Computed properties of LiCu2InTiSe4 (P-42m)

LiCu2InTiSe4 was derived from Ag3InTiSe4 (P-43m) by replacing 66.7% of the Ag by Cu in an ordered pattern, then replacing Ag by Li.

HSE06: hybrid DFT (VASP), gave the structure
r2SCAN: meta-GGA DFT (VASP), relaxed for itself
PET-OMat-S: machine-learned potential, relaxed for itself

Computing times, on virtual CPUs of a shared Intel Xeon server
Method | k-points | One run
HSE06 (VASP) | 3×3×3 | 3.2 min on 16 CPUs
r2SCAN (VASP) | 4×4×4 | 3.4 min on 4 CPUs
TPSS (VASP) | 4×4×4 | 32 min on 1 CPU
DSH (VASP) | 2×2×2 | 4.3 min on 2 CPUs
PET-OMat-S | n/a | under 1 s on 1 CPU
One run is the wall time to compute the 9-atom cell from scratch, at fixed geometry with those k-points, plus any analysis of its bands, orbitals and charges, which differs between methods. One run of DSH (VASP) leaves out the run for its permittivity. Semilocal runs correct the energies, forces and stresses of HSE06 (VASP) for a coarse k-mesh, and a single run's time leaves them out.

A machine-learned potential finds that this structure, once disturbed, distorts and gains at least 24 meV per atom. The HSE06 k-mesh is coarse, which can put its gap about 0.05 eV off.

The crystal is tetragonal (P-42m). Its primitive cell in JSON:
{"lattice_angstrom": [[5.9411, 0.0, 0.0], [0.0, 5.9411, 0.0], [0.0, 0.0, 6.6328]], "species": ["Ti", "Se", "Se", "Se", "Se", "Cu", "Cu", "Li", "In"], "fractional": [[0.5, 0.5, 0.5], [0.2701, 0.2701, 0.2932], [0.2701, 0.7299, 0.7068], [0.7299, 0.7299, 0.2932], [0.7299, 0.2701, 0.7068], [0.0, 0.5, 0.5], [0.5, 0.0, 0.5], [0.5, 0.5, 0.0], [0.0, 0.0, 0.0]]}

At 0 K, PET-OMat-S finds it unstable against strain.

Band gap (eV): HSE06 gives 2.05, r2SCAN gives 1.27
Formation energy (eV/atom): HSE06 gives −0.796, r2SCAN gives −0.760, PET-OMat-S gives −0.660
Volume per atom (Å³): HSE06 gives 26.01, r2SCAN gives 25.49, PET-OMat-S gives 26.15
Harmonic-mean electron mass (m_e): HSE06 gives 1.043, r2SCAN gives 0.882

AK13 in the program VASP disagrees on the harmonic-mean electron mass, giving 3.278 m_e.